Relaxed structures: TiSi2C3

Biaxial strain was applied to TiSi2C3 in the (001) plane. Positive strain is tensile. Indices refer to the conventional cell of the ordered crystal (I-4m2). The atoms and the rest of the lattice relaxed, so that the only stress is the imposed one.

TiSi2C3 (I-4m2), -2% biaxial strain in the (001) plane, relaxed in PBE:
{"group": "I-4m2", "cell": {"a": 3.101, "c": 13.889}, "sites": [["C", "2a", 0, 0, 0], ["C", "4e", 0, 0, 0.343], ["Si", "4f", 0, 0.5, 0.5797], ["Ti", "2c", 0, 0.5, 0.25]]}

TiSi2C3 (I-4m2), -1% biaxial strain in the (001) plane, relaxed in PBE:
{"group": "I-4m2", "cell": {"a": 3.133, "c": 13.783}, "sites": [["C", "2a", 0, 0, 0], ["C", "4e", 0, 0, 0.3429], ["Si", "4f", 0, 0.5, 0.5799], ["Ti", "2c", 0, 0.5, 0.25]]}

TiSi2C3 (I-4m2), +1% biaxial strain in the (001) plane, relaxed in PBE:
{"group": "I-4m2", "cell": {"a": 3.196, "c": 13.561}, "sites": [["C", "2a", 0, 0, 0], ["C", "4e", 0, 0, 0.3427], ["Si", "4f", 0, 0.5, 0.5802], ["Ti", "2c", 0, 0.5, 0.25]]}

TiSi2C3 (I-4m2), +2% biaxial strain in the (001) plane, relaxed in PBE:
{"group": "I-4m2", "cell": {"a": 3.228, "c": 13.445}, "sites": [["C", "2a", 0, 0, 0], ["C", "4e", 0, 0, 0.3426], ["Si", "4f", 0, 0.5, 0.5803], ["Ti", "2c", 0, 0.5, 0.25]]}

TiSi2C3 (I-4m2), +2% biaxial strain in the (001) plane, other dimensions held, relaxed in PBE:
{"group": "I-4m2", "cell": {"a": 3.228, "c": 13.674}, "sites": [["C", "2a", 0, 0, 0], ["C", "4e", 0, 0, 0.3426], ["Si", "4f", 0, 0.5, 0.5802], ["Ti", "2c", 0, 0.5, 0.25]]}
